Al3As2P (Cmc21)

Al3As2P was modelled from AlP (P63mc) by replacing 66.7% of the P by As in an ordered pattern.

Method
PBE: plane-wave DFT (our DFT code), gave the structure
G0W0@PBE: many-body GW (VASP), at the PBE geometry
SevenNet-l3i5: machine-learned potential, relaxed for itself
r2SCAN: meta-GGA DFT (GPAW), at the PBE geometry

The G0W0@PBE gap is rough, as its k-mesh is coarse. The formation energy's elemental references include orthorhombic P.

Structure
Orthorhombic, Cmc21 (No. 36), with a = 11.967 Å, b = 6.909 Å, c = 6.552 Å
Al 8b (0.3377, 0.329, 0.496), 4a (0, 0.658, 0.008)
As 8b (0.1653, 0.168, 0.375)
P 4a (0, 0.664, 0.375)

Properties
Property | Method and value
Band gap (eV) | PBE gives 1.82, G0W0@PBE gives 2.47, r2SCAN gives 2.18
Formation energy (eV/atom) | PBE gives −0.533, SevenNet-l3i5 gives −0.546
Volume per atom (Å³) | PBE gives 22.57, SevenNet-l3i5 gives 22.48
Mean static permittivity | PBE gives 11.2
Bulk modulus (GPa) | PBE gives 72, SevenNet-l3i5 gives 74
Harmonic-mean hole mass (m_e) | PBE gives 0.33, r2SCAN gives 0.36
Mean electronic permittivity | PBE gives 9.04
Shear modulus (GPa) | PBE gives 41, SevenNet-l3i5 gives 34

In PBE the gap is indirect; the valence edge is mainly As p and P p.

Stability
At 0 K, PBE finds no imaginary vibration at the zone centre.

Computing times, on virtual CPUs of a shared Intel Xeon (Granite Rapids) server
Method | k-points | One run
PBE (our DFT code) | 4×5×5 | 93 s on 1 CPU
r2SCAN (GPAW) | 4×5×5 | not given
HSE06 (VASP) | 2×3×3 | not given
G0W0@PBE (VASP) | 2×2×2 | not given
SevenNet-l3i5 | n/a | under 1 s on 1 CPU
One run is the wall time to compute the 12-atom cell from scratch, at fixed geometry with those k-points, plus any analysis of its bands, orbitals and charges, which differs between methods.